Crystal record: Mg3PbO4 (I4mm)

Mg3PbO4 was derived from Sn3GeO4 (Cm; itself made from SnO by substitution) by replacing Ge by Pb, then replacing Sn by Mg.

VASP relaxed the cell in rev-vdW-DF2, with PBE PAW potentials (O, Mg, Pb_d), a 520 eV cutoff, Gaussian smearing of 0.1 eV.

Computing times, on virtual CPUs of a shared server
Method | k-points | One run
rev-vdW-DF2 (VASP) | 11×11×3 | 3.1 min on 1 CPU
One run is the wall time to compute the 8-atom cell from scratch, at fixed geometry with those k-points, plus any analysis of its bands, orbitals and charges, which differs between methods.

An atom moved by 1.0 Å as the cell relaxed, so its bonds may not be those that it was built with. A machine-learned potential finds that this structure, once disturbed, distorts and gains at least 6 meV per atom. Spin-orbit coupling is left out of the properties listed below, though the crystal holds Pb. In rev-vdW-DF2, the valence edge lies off the points of symmetry and was only roughly located, which at times puts the hole mass 10% or more off.

Property | rev-vdW-DF2
Band gap (eV) | 1.44
Formation energy (eV/atom) | −2.339
Volume per atom (Å³) | 12.07
Harmonic-mean electron mass (m_e) | 0.302
Harmonic-mean hole mass (m_e) | 1.82

In rev-vdW-DF2 the gap is nearly direct; the valence edge is mainly O p; the conduction edge is mainly Pb p and O p.

The crystal is tetragonal (I4mm). Its primitive cell in extended XYZ format, in Å:
8
Lattice="2.1501 -2.1614 0.2205 2.1501 2.1614 0.2205 1.0953 0 10.5047" pbc="T T T"
O 2.855 0 1.074
O 2.431 0 5.208
O 0.495 0 2.897
O 4.364 0 7.548
Pb 1.89 0 10.482
Mg 4.586 0 5.383
Mg 2.648 0 3.095
Mg 2.224 0 7.224

Pb has 4 O at 2.33 Å.